Relaxed structures: Sr2TiReO6

In Sr2TiReO6, one Sr atom in 8 was replaced by Ca or La. All runs used one cell of 40 atoms, in which the atoms and the lattice relaxed.

Sr2TiReO6 (Fm-3m), spin-polarized, relaxed in PBEsol (VASP):
{"group": "Fm-3m", "cell": {"a": 7.85}, "sites": [["O", "24e", 0, 0, 0.251], ["Re", "4a", 0, 0, 0], ["Sr", "8c", 0.25, 0.25, 0.25], ["Ti", "4b", 0, 0, 0.5]]}

Ca substituting for Sr in Sr2TiReO6 (Fm-3m), 1 in 8, spin-polarized, relaxed in PBEsol (VASP):
{"group": "P-43m", "cell": {"a": 7.839}, "sites": [["Ca", "1a", 0, 0, 0], ["O", "12i", 0.001, 0.2483, 0.2483], ["O", "12i", 0.2495, 0.2495, 0.4989], ["Re", "4e", 0.2495, 0.2495, 0.7505], ["Sr", "1b", 0.5, 0.5, 0.5], ["Sr", "3c", 0, 0.5, 0.5], ["Sr", "3d", 0, 0, 0.5], ["Ti", "4e", 0.2492, 0.2492, 0.2492]]}

La substituting for Sr in Sr2TiReO6 (Fm-3m), 1 in 8, spin-polarized, relaxed in PBEsol (VASP):
40
Lattice="0.0016 7.8442 -0.0013 0.0134 -0.0013 7.8603 7.8524 0.0016 0.0134" pbc="T T T"
Re 7.846 0.007 0.018
O 1.945 3.777 0.008
Re 3.922 3.925 0.014
O 5.896 4.031 0.055
O 0.11 5.875 0.114
O 5.874 7.745 0.075
O 4 1.951 0.161
O 0.099 0.15 1.984
La 1.966 1.965 1.952
Sr 5.899 1.965 1.971
O 0.07 3.776 1.959
O 3.868 4.021 1.991
Sr 1.95 5.886 1.985
Sr 5.863 5.887 1.988
O 3.842 7.755 1.964
O 3.743 1.976 3.785
O 7.726 5.898 3.834
Re 3.925 0.001 3.942
O 5.901 0.143 3.883
O 5.88 3.784 3.907
O 0.166 1.95 4.016
Ti 3.935 3.939 3.951
Re 7.856 3.925 3.95
O 1.978 4.045 3.956
O 4.061 5.875 4.049
O 1.953 7.725 3.981
Ti 7.849 7.839 3.961
O 3.982 0.121 5.919
Sr 1.983 1.963 5.894
Sr 5.913 1.964 5.907
O 3.96 3.803 5.896
O 7.83 4.028 5.925
Sr 1.959 5.886 5.904
Sr 5.891 5.885 5.925
O 7.803 7.747 5.902
O 1.984 0.148 7.845
O 7.764 1.978 7.79
O 3.825 5.897 7.763
Ti 7.85 3.932 7.867
Ti 3.946 7.837 7.864
